Hexagonal SrZnSn from first principles

This crystal was built from SrAgSn (P-6m2) by replacing Ag by Zn.

How was it computed?
Our DFT code relaxed the cell in r2SCAN, with our DFT code's soft PAW datasets, plane waves to 500 eV, Gaussian smearing of 0.1 eV. That geometry also served for RPA@r2SCAN (VASP). A copy was also relaxed with the hybrid HSE06 (our DFT code) and PBEsol (GPAW).

Computing times, on virtual CPUs of a shared Intel Xeon server
Method | k-points | One run
r2SCAN (our DFT code) | 8×8×9 | 52 s on 1 CPU
r2SCAN (GPAW) | 8×8×9 | not given
PBEsol (GPAW) | 8×8×9 | not given
rMS-RPBEl (VASP) | 8×8×9 | not given
r2SCAN+D3(BJ)-ATM (our DFT code) | 8×8×9 | 83 s on 1 CPU
HSE06 (our DFT code) | 7×7×7 | 2 min on 2 CPUs
HSE03 (our DFT code) | 7×7×7 | 1.9 min on 2 CPUs
RPA@r2SCAN (VASP) | n/a | not given
One run is the wall time to compute the 3-atom cell from scratch, at fixed geometry with those k-points, plus any analysis of its bands, orbitals and charges, which differs between methods. The RPA's time for a cell covers about twenty starts of its program, on the primitive cell and several k-meshes, which count as one run.

The cell's proportions changed by 31% as it relaxed. The RPA's numerical error is about 5 meV per atom in a crystal with a clear gap and 15 in one without, or at times three times that, so it doesn't resolve smaller differences. The Fermi velocity is from interpolated bands, which at times puts it 10 to 20% too low. HSE06 tends to make a metal's bands too wide and its moments too large, so a GGA is often nearer to measurement. The density of states is a broadened average over interpolated bands, and can be 20% or more from the value at the Fermi level itself.

Where are the atoms?
The crystal is hexagonal (P-6m2). Its primitive cell in extended XYZ format, in Å:
3
Lattice="4.5437 0 0 -2.2718 3.9349 0 0 0 4.7989" pbc="T T T"
Sr 0 0 0
Zn 0 2.623 2.399
Sn 2.272 1.312 2.399

What does the calculation predict?
Property | r2SCAN | HSE06 | PBEsol | RPA@r2SCAN
Formation energy (eV/atom) | −0.584 | −0.529 | −0.507 | −0.552
Volume per atom (Å³) | 28.60 | 29.03 | 27.65 | n/a
Density of states at E_F (states/eV per atom) | 0.37 | 0.32 | 0.44 | n/a
Mean Fermi velocity (10⁵ m/s) | 4.4 | 4.5 | 4.3 | n/a

It has no band gap in r2SCAN, and the states at the Fermi level are mainly Sn p and Zn p. It has none in HSE06 or HSE03 either.

What is known of its stability?
At 0 K, the machine-learned potential MACE-MPA-0 finds no imaginary vibration in a supercell of 24 atoms.